Crystal record: Co4Fe (R-3m)

This crystal was derived from Co4Cu (R-3m; itself made from Co by substitution) by replacing Cu by Fe.

The DFT code relaxed the cell in PBEsol, with the DFT code's soft PAW datasets, plane waves to 420 eV, Gaussian smearing of 0.1 eV. That geometry also served for the hybrid HSE06. A copy was also relaxed with the machine-learned potential MACE-MPA-0.

Computing times, on virtual CPUs of a shared Intel Xeon server
Method | k-points | One run
PBEsol | 16×16×16 | 2.9 min on 2 CPUs
r2SCAN | 16×16×16 | 2.5 min on 2 CPUs
HSE06 | 13×13×13 | 97 s on 16 CPUs
MACE-MPA-0 | n/a | under 1 s on 1 CPU
PBEsol+DMFT (w2dynamics) | 16×16×16 | not given
One run is the wall time to compute the 5-atom cell from scratch, at fixed geometry with those k-points, plus any analysis of its bands, orbitals and charges, which differs between methods. DMFT's k-points and times are for primitive cells, which can have fewer atoms, and one run covers its bands and all the iterations of its loop.

HSE06 tends to make a metal's bands too wide and its moments too large, so a GGA is often nearer to measurement. The density of states is a broadened average over interpolated bands, and can be 20% or more from the value at the Fermi level itself. Bulk Co4Fe was computed with parallel spins. At its relaxed geometry under PBEsol, the lower of two antiparallel starts ends about 25 meV per magnetic atom higher, and no other order was tried.

The crystal is trigonal (R-3m). Its primitive cell in JSON:
{"lattice_angstrom": [[-2.4621, 0.0, 0.0], [1.2311, -2.1322, 0.0], [1.2311, 0.7108, 10.0728]], "species": ["Co", "Co", "Co", "Co", "Fe"], "fractional": [[0.8022, 0.9011, 0.7033], [0.1978, 0.0989, 0.2967], [0.3999, 0.6999, 0.0998], [0.6001, 0.3001, 0.9002], [0.0, 0.5, 0.5]]}

Formation energy (eV/atom): PBEsol gives 0.041, MACE-MPA-0 gives 0.046
Spin moment per atom (μB): PBEsol gives 1.77, HSE06 gives 2.08
Volume per atom (Å³): PBEsol gives 10.58, MACE-MPA-0 gives 11.19
Bulk modulus (GPa): MACE-MPA-0 gives 158
Density of states at E_F (states/eV per atom): PBEsol gives 1.09, HSE06 gives 0.44

It has no band gap in PBEsol, and the states at the Fermi level are mainly Co d and Fe d. It has none in HSE06 either. Dynamical mean-field theory (PBEsol+DMFT in w2dynamics; U = 7.3 eV and J = 0.88 eV on Co d; U = 6.6 eV and J = 0.82 eV on Fe d) describes the paramagnet at 600 K. Such results depend on U and J. The paramagnet is a metal whose quasiparticles are damped, so its mass enhancement is rough. It has a mass enhancement of 2.2 and unscreened d moments of up to 1.3 μB.

At 0 K, MACE-MPA-0 finds no imaginary vibration in a supercell of 80 atoms. In PBEsol it is unstable against its elements.